Crystal record: W2Ga3 (P-1)

W2Ga3 was modelled from V2Al3 (C2/m) by replacing Al by Ga, then replacing V by W.

r2SCAN: meta-GGA DFT (VASP), gave the structure
RPA@r2SCAN: random-phase approximation (VASP), at the r2SCAN geometry

Computing times, on virtual CPUs of a shared Intel Xeon server
Method | k-points | One run
r2SCAN (VASP) | 12×8×8 | not given
r2SCAN (GPAW) | 12×8×8 | 4.7 min on 8 CPUs
r2SCAN-L (VASP) | 12×8×8 | not given
RPA@r2SCAN (VASP) | n/a | not given
One run is the wall time to compute the 5-atom cell from scratch, at fixed geometry with those k-points, plus any analysis of its bands, orbitals and charges, which differs between methods. The RPA's time for a cell covers about twenty starts of its program, on the primitive cell and several k-meshes, which count as one run.

To within 0.02 Å, the relaxed crystal has the higher symmetry C2/m. In a test of crystals so near a higher symmetry, about one in twenty had stopped over 1 meV per atom short of its minimum. The RPA's numerical error is about 5 meV per atom in a crystal with a clear gap and 15 in one without, or at times three times that, so it doesn't resolve smaller differences. The density of states is a broadened average over interpolated bands, and can be 20% or more from the value at the Fermi level itself.

The crystal is triclinic (P-1). Its primitive cell in fractional coordinates:
a, b, c = 3.561, 4.914, 4.99 Å; α, β, γ = 77.81°, 110.87°, 111.21°
Ga 0 0 0
Ga 0.2004 0.6142 0.787
Ga 0.7996 0.3858 0.213
W 0.4234 0.2069 0.6391
W 0.5766 0.7931 0.3609

Property | Method and value
Formation energy (eV/atom) | r2SCAN gives 0.158, RPA@r2SCAN gives 0.121
Volume per atom (Å³) | r2SCAN gives 15.15
Density of states at E_F (states/eV per atom) | r2SCAN gives 0.46

It has no band gap in r2SCAN, and the states at the Fermi level are mainly W d. The machine-learned potential PET-MAD-S 1.6 has no result, as it relaxes the crystal to another structure.

In r2SCAN it is unstable against its elements.